Relaxed structures: Ni2B

Films of Ni2B with (101) faces were cut to different thicknesses. Each has the bulk's composition, and bare surfaces. The in-plane lattice was held at the bulk's, and all atoms relaxed.

The (101) surface of Ni2B (I4/mcm), 4.8 Å film, relaxed in PBEsol (Quantum ESPRESSO):
9
Lattice="4.067 0 0 -1.0893 3.9184 0 0 0 16.7178" pbc="T T F"
Ni 2.57 2.169 6.612
B 0.519 2.662 6.857
Ni 0.62 0.632 6.971
Ni 2.67 0.031 8.018
B 1.608 1.814 8.359
Ni -0.395 2.361 8.699
Ni 0.733 0.546 9.746
B 2.715 0.993 9.861
Ni 1.691 2.837 10.106

The (101) surface of Ni2B (I4/mcm), 6.4 Å film, relaxed in PBEsol (Quantum ESPRESSO):
12
Lattice="4.067 0 0 -1.0893 3.9184 0 0 0 18.3168" pbc="T T F"
Ni 2.572 2.178 6.575
B 0.543 2.666 6.864
Ni 0.632 0.613 6.987
Ni 2.678 0.033 8.085
B 1.616 1.849 8.304
Ni -0.415 2.351 8.646
Ni 0.705 0.519 9.671
B 2.741 1.021 10.013
Ni 1.679 2.837 10.232
Ni -0.342 2.257 11.33
B 3.815 0.204 11.453
Ni 1.785 0.692 11.741

The (101) surface of Ni2B (I4/mcm), 8.0 Å film, relaxed in PBEsol (Quantum ESPRESSO):
15
Lattice="4.067 0 0 -1.0893 3.9184 0 0 0 19.9159" pbc="T T F"
Ni 2.569 2.17 6.587
B 0.541 2.65 6.863
Ni 0.631 0.609 6.991
Ni 2.677 0.029 8.061
B 1.62 1.833 8.324
Ni -0.405 2.356 8.652
Ni 0.7 0.524 9.72
B 2.716 1.011 9.958
Ni 1.697 2.857 10.196
Ni -0.309 2.283 11.264
B 3.801 0.176 11.592
Ni 1.78 0.711 11.855
Ni 1.797 2.813 12.925
B -0.279 3.274 13.053
Ni -0.195 1.181 13.329
